Relaxed structures: FeNiTi2O6

In FeNiTi2O6, every Ti atom was replaced by Mn or Hf. Each began in the structure of FeNiTi2O6, and the atoms and the lattice relaxed within its symmetry.

FeNiTi2O6 (R3), spin-polarized, relaxed in SCAN+rVV10 (VASP):
{"group": "R3", "cell": {"a": 5.06, "c": 13.637}, "sites": [["Fe", "3a", 0, 0, 0.1473], ["Ni", "3a", 0, 0, 0.8508], ["O", "9b", 0.013, 0.6942, 0.2535], ["O", "9b", 0.0362, 0.3507, 0.4147], ["Ti", "3a", 0, 0, 0.3513], ["Ti", "3a", 0, 0, 0.6458]]}

FeNiHf2O6 (R3), spin-polarized, relaxed in SCAN+rVV10 (VASP):
{"group": "R3", "cell": {"a": 5.303, "c": 13.796}, "sites": [["Fe", "3a", 0, 0, 0.1448], ["Hf", "3a", 0, 0, 0.353], ["Hf", "3a", 0, 0, 0.6438], ["Ni", "3a", 0, 0, 0.8518], ["O", "9b", 0.0025, 0.6942, 0.252], ["O", "9b", 0.04, 0.3607, 0.4168]]}

FeNiMn2O6 (R3), held on the lattice of FeNiTi2O6, spin-polarized, relaxed in r2SCAN (VASP):
{"group": "R3", "cell": {"a": 5.071, "c": 13.717}, "sites": [["Fe", "3a", 0, 0, 0.8546], ["Mn", "3a", 0, 0, 0.3419], ["Mn", "3a", 0, 0, 0.6601], ["Ni", "3a", 0, 0, 0.1455], ["O", "9b", 0.0186, 0.3143, 0.255], ["O", "9b", 0.0341, 0.6856, 0.4109]]}

FeNiMn2O6 (R3), held on the lattice of FeNiTi2O6, spin-polarized, relaxed in PBEsol (VASP):
{"group": "R3", "cell": {"a": 5.023, "c": 13.714}, "sites": [["Fe", "3a", 0, 0, 0.1432], ["Mn", "3a", 0, 0, 0.3416], ["Mn", "3a", 0, 0, 0.6573], ["Ni", "3a", 0, 0, 0.8527], ["O", "9b", 0.0151, 0.6983, 0.2555], ["O", "9b", 0.0341, 0.354, 0.4129]]}
